Relaxed structures: NbMo

The amount of W in NbMo was varied, by putting it in place of one Nb atom (site 3 of 3) in cells of 24 and 12 atoms. In each cell the atoms and the lattice relaxed.

W substituting for Nb (site 3 of 3) in NbMo (Cmm2), 8.33% W, relaxed in r2SCAN (VASP):
24
Lattice="3.206 4.5614 0 -3.206 4.5614 0 3.206 0 13.6447" pbc="T T T"
Nb 0 2.282 2.186
Nb -1.604 4.561 2.182
Nb 1.604 4.561 2.182
Nb 0 6.841 2.186
Nb 1.603 2.281 4.617
Nb 0 4.561 4.606
Nb 3.206 4.561 4.615
Nb 1.603 6.842 4.617
Mo 3.206 2.283 6.875
Mo 1.609 4.561 6.891
Mo 4.803 4.561 6.891
Mo 3.206 6.84 6.875
Nb 1.603 2.281 9.133
Nb 0 4.561 9.134
W 3.206 4.561 9.133
Nb 1.603 6.842 9.133
Mo 3.206 2.282 11.398
Mo 1.61 4.561 11.383
Mo 4.802 4.561 11.383
Mo 3.206 6.841 11.398
Mo 1.603 2.281 13.55
Mo 0 4.561 13.558
Mo 3.206 4.561 13.551
Mo 1.603 6.842 13.55

W substituting for Nb (site 3 of 3) in NbMo (Cmm2), 8.33% W, relaxed in PBEsol (VASP):
24
Lattice="3.1842 4.5186 0 -3.1842 4.5186 0 3.1842 0 13.5341" pbc="T T T"
Nb 0 2.26 2.173
Nb -1.593 4.519 2.17
Nb 1.593 4.519 2.17
Nb 0 6.777 2.173
Nb 1.592 2.259 4.574
Nb 0 4.519 4.565
Nb 3.184 4.519 4.571
Nb 1.592 6.778 4.574
Mo 3.184 2.262 6.817
Mo 1.598 4.519 6.83
Mo 4.771 4.519 6.83
Mo 3.184 6.775 6.817
Nb 1.592 2.259 9.058
Nb 0 4.519 9.059
W 3.184 4.519 9.058
Nb 1.592 6.778 9.058
Mo 3.184 2.261 11.304
Mo 1.599 4.519 11.292
Mo 4.77 4.519 11.292
Mo 3.184 6.776 11.304
Mo 1.592 2.259 13.445
Mo 3.184 4.519 13.446
Mo 1.592 6.778 13.445
Mo 0 4.519 13.452

W substituting for Nb (site 3 of 3) in NbMo (Cmm2), 16.7% W, relaxed in r2SCAN (VASP):
12
Lattice="3.2045 0 0 0 -4.5585 0 -1.6023 2.2792 -13.6048" pbc="T T T"
Nb 0 -2.279 -11.426
Nb 1.602 0 -11.427
Nb 1.602 -2.279 -9.003
Nb 0 0 -8.995
Mo 0 -2.279 -6.716
Mo 1.602 0 -6.739
W 1.602 -2.279 -4.499
Nb 0 0 -4.499
Mo 0 -2.279 -2.277
Mo 1.602 0 -2.254
Mo 1.602 -2.279 -0.092
Mo 0 0 -0.098

W substituting for Nb (site 3 of 3) in NbMo (Cmm2), 16.7% W, relaxed in PBEsol (VASP):
12
Lattice="3.1798 0 0 0 -4.5227 0 -1.5899 2.2614 -13.4974" pbc="T T T"
Nb 0 -2.261 -11.332
Nb 1.59 0 -11.333
Nb 1.59 -2.261 -8.937
Nb 0 0 -8.929
Mo 0 -2.261 -6.669
Mo 1.59 0 -6.689
W 1.59 -2.261 -4.465
Nb 0 0 -4.465
Mo 0 -2.261 -2.256
Mo 1.59 0 -2.236
Mo 1.59 -2.261 -0.086
Mo 0 0 -0.091
